Relaxed structures: Ge3S2Se4

In Ge3S2Se4, every Ge atom was replaced by Ti or Mo. Each began in the structure of Ge3S2Se4, and the atoms and the lattice relaxed within its symmetry.

Ge3S2Se4 (P-3m1), relaxed in r2SCAN+rVV10 (our DFT code):
{"group": "P-3m1", "cell": {"a": 3.534, "c": 18.232}, "sites": [["Ge", "1a", 0, 0, 0], ["Ge", "2c", 0, 0, 0.3288], ["S", "2d", "1/3", "2/3", 0.0742], ["Se", "2d", "1/3", "2/3", 0.4117], ["Se", "2d", "1/3", "2/3", 0.7538]]}

Ge3S2Se4 (P-3m1), relaxed in rev-vdW-DF2 (VASP):
{"group": "P-3m1", "cell": {"a": 3.563, "c": 17.972}, "sites": [["Ge", "1a", 0, 0, 0], ["Ge", "2c", 0, 0, 0.3288], ["S", "2d", "1/3", "2/3", 0.0769], ["Se", "2d", "1/3", "2/3", 0.4155], ["Se", "2d", "1/3", "2/3", 0.7573]]}

Ge3S2Se4 (P-3m1), relaxed in BEEF-vdW (VASP):
{"group": "P-3m1", "cell": {"a": 3.591, "c": 19.62}, "sites": [["Ge", "1a", 0, 0, 0], ["Ge", "2c", 0, 0, 0.3289], ["S", "2d", "1/3", "2/3", 0.0697], ["Se", "2d", "1/3", "2/3", 0.4075], ["Se", "2d", "1/3", "2/3", 0.7494]]}

Ge3S2Se4 (P-3m1), relaxed in vdW-DF2 (SIESTA):
{"group": "P-3m1", "cell": {"a": 3.791, "c": 18.421}, "sites": [["Ge", "1a", 0, 0, 0], ["Ge", "2c", 0, 0, 0.3263], ["S", "2d", "1/3", "2/3", 0.0775], ["Se", "2d", "1/3", "2/3", 0.4142], ["Se", "2d", "1/3", "2/3", 0.7607]]}

Ti3S2Se4 (P-3m1), relaxed in r2SCAN+rVV10 (our DFT code):
{"group": "P-3m1", "cell": {"a": 3.495, "c": 17.942}, "sites": [["S", "2d", "1/3", "2/3", 0.0766], ["Se", "2d", "1/3", "2/3", 0.4147], ["Se", "2d", "1/3", "2/3", 0.757], ["Ti", "1a", 0, 0, 0], ["Ti", "2c", 0, 0, 0.3288]]}

Ti3S2Se4 (P-3m1), relaxed in rev-vdW-DF2 (VASP):
{"group": "P-3m1", "cell": {"a": 3.47, "c": 17.634}, "sites": [["S", "2d", "1/3", "2/3", 0.0791], ["Se", "2d", "1/3", "2/3", 0.4179], ["Se", "2d", "1/3", "2/3", 0.7601], ["Ti", "1a", 0, 0, 0], ["Ti", "2c", 0, 0, 0.3287]]}

Mo3S2Se4 (P-3m1), unstable to distortion according to a learned potential, relaxed in r2SCAN+rVV10 (our DFT code):
{"group": "P-3m1", "cell": {"a": 3.276, "c": 19.054}, "sites": [["Mo", "1a", 0, 0, 0], ["Mo", "2c", 0, 0, 0.3267], ["S", "2d", "1/3", "2/3", 0.0798], ["Se", "2d", "1/3", "2/3", 0.4158], ["Se", "2d", "1/3", "2/3", 0.7623]]}

Mo3S2Se4 (P-3m1), unstable to distortion according to a learned potential, relaxed in rVV10 (our DFT code):
{"group": "P-3m1", "cell": {"a": 3.324, "c": 19.043}, "sites": [["Mo", "1a", 0, 0, 0], ["Mo", "2c", 0, 0, 0.3264], ["S", "2d", "1/3", "2/3", 0.0808], ["Se", "2d", "1/3", "2/3", 0.4174], ["Se", "2d", "1/3", "2/3", 0.7644]]}

Mo3S2Se4 (P-3m1), unstable to distortion according to a learned potential, relaxed in rev-vdW-DF2 (VASP):
{"group": "P-3m1", "cell": {"a": 3.254, "c": 19.043}, "sites": [["Mo", "1a", 0, 0, 0], ["Mo", "2c", 0, 0, 0.3263], ["S", "2d", "1/3", "2/3", 0.0812], ["Se", "2d", "1/3", "2/3", 0.4172], ["Se", "2d", "1/3", "2/3", 0.7644]]}

Mo3S2Se4 (P-3m1), unstable to distortion according to a learned potential, relaxed in BEEF-vdW (VASP):
{"group": "P-3m1", "cell": {"a": 3.281, "c": 20.502}, "sites": [["Mo", "1a", 0, 0, 0], ["Mo", "2c", 0, 0, 0.3281], ["S", "2d", "1/3", "2/3", 0.0754], ["Se", "2d", "1/3", "2/3", 0.4127], ["Se", "2d", "1/3", "2/3", 0.7565]]}

Mo3S2Se4 (P-3m1), unstable to distortion according to a learned potential, relaxed in vdW-DF2 (SIESTA):
{"group": "P-3m1", "cell": {"a": 3.477, "c": 19.465}, "sites": [["Mo", "1a", 0, 0, 0], ["Mo", "2c", 0, 0, 0.3265], ["S", "2d", "1/3", "2/3", 0.0775], ["Se", "2d", "1/3", "2/3", 0.4149], ["Se", "2d", "1/3", "2/3", 0.7619]]}

Ti3S2Se4 (P-3m1), held on the lattice of Ge3S2Se4, relaxed in r2SCAN+rVV10 (our DFT code):
{"group": "P-3m1", "cell": {"a": 3.534, "c": 18.232}, "sites": [["S", "2d", "1/3", "2/3", 0.0747], ["Se", "2d", "1/3", "2/3", 0.4128], ["Se", "2d", "1/3", "2/3", 0.755], ["Ti", "1a", 0, 0, 0], ["Ti", "2c", 0, 0, 0.3288]]}

Ti3S2Se4 (P-3m1), held on the lattice of Ge3S2Se4, relaxed in rVV10 (our DFT code):
{"group": "P-3m1", "cell": {"a": 3.617, "c": 17.994}, "sites": [["S", "2d", "1/3", "2/3", 0.0755], ["Se", "2d", "1/3", "2/3", 0.4142], ["Se", "2d", "1/3", "2/3", 0.7569], ["Ti", "1a", 0, 0, 0], ["Ti", "2c", 0, 0, 0.3285]]}

Ti3S2Se4 (P-3m1), held on the lattice of Ge3S2Se4, relaxed in rev-vdW-DF2 (VASP):
{"group": "P-3m1", "cell": {"a": 3.563, "c": 17.971}, "sites": [["S", "2d", "1/3", "2/3", 0.0758], ["Se", "2d", "1/3", "2/3", 0.4145], ["Se", "2d", "1/3", "2/3", 0.7566], ["Ti", "1a", 0, 0, 0], ["Ti", "2c", 0, 0, 0.3288]]}
